Relaxed structures: MgTe

In MgTe, a fraction x of the Te atoms was replaced by Se. Every composition used one cell of 8 atoms with 4 of these sites, and the atoms and the lattice relaxed.

MgTe (F-43m), relaxed in OFR2 (VASP):
{"group": "F-43m", "cell": {"a": 6.407}, "sites": [["Mg", "4a", 0, 0, 0], ["Te", "4d", 0.25, 0.25, 0.75]]}

Mg4Te3Se (P-43m), relaxed in r2SCAN (VASP):
{"group": "P-43m", "cell": {"a": 6.328}, "sites": [["Mg", "4e", 0.2387, 0.2387, 0.2387], ["Se", "1a", 0, 0, 0], ["Te", "3c", 0, 0.5, 0.5]]}

Mg2TeSe (P-4m2), relaxed in r2SCAN (VASP):
{"group": "P-4m2", "cell": {"a": 4.389, "c": 6.178}, "sites": [["Mg", "2g", 0, 0.5, 0.2279], ["Se", "1b", 0.5, 0.5, 0], ["Te", "1d", 0, 0, 0.5]]}

Mg2TeSe (P-4m2), relaxed in LDA (GPAW):
{"group": "P-4m2", "cell": {"a": 4.332, "c": 6.088}, "sites": [["Mg", "2g", 0, 0.5, 0.228], ["Se", "1b", 0.5, 0.5, 0], ["Te", "1d", 0, 0, 0.5]]}

Mg2TeSe (P-4m2), relaxed in OFR2 (VASP):
{"group": "P-4m2", "cell": {"a": 4.361, "c": 6.123}, "sites": [["Mg", "2g", 0, 0.5, 0.2278], ["Se", "1b", 0.5, 0.5, 0], ["Te", "1d", 0, 0, 0.5]]}

Mg4TeSe3 (P-43m), relaxed in r2SCAN (VASP):
{"group": "P-43m", "cell": {"a": 6.068}, "sites": [["Mg", "4e", 0.2394, 0.2394, 0.7606], ["Se", "3d", 0, 0, 0.5], ["Te", "1b", 0.5, 0.5, 0.5]]}

Mg4TeSe3 (P-43m), relaxed in LDA (GPAW):
{"group": "P-43m", "cell": {"a": 5.992}, "sites": [["Mg", "4e", 0.2395, 0.2395, 0.7605], ["Se", "3d", 0, 0, 0.5], ["Te", "1b", 0.5, 0.5, 0.5]]}

MgSe (F-43m), relaxed in OFR2 (VASP):
{"group": "F-43m", "cell": {"a": 5.9}, "sites": [["Mg", "4a", 0, 0, 0], ["Se", "4d", 0.25, 0.25, 0.75]]}
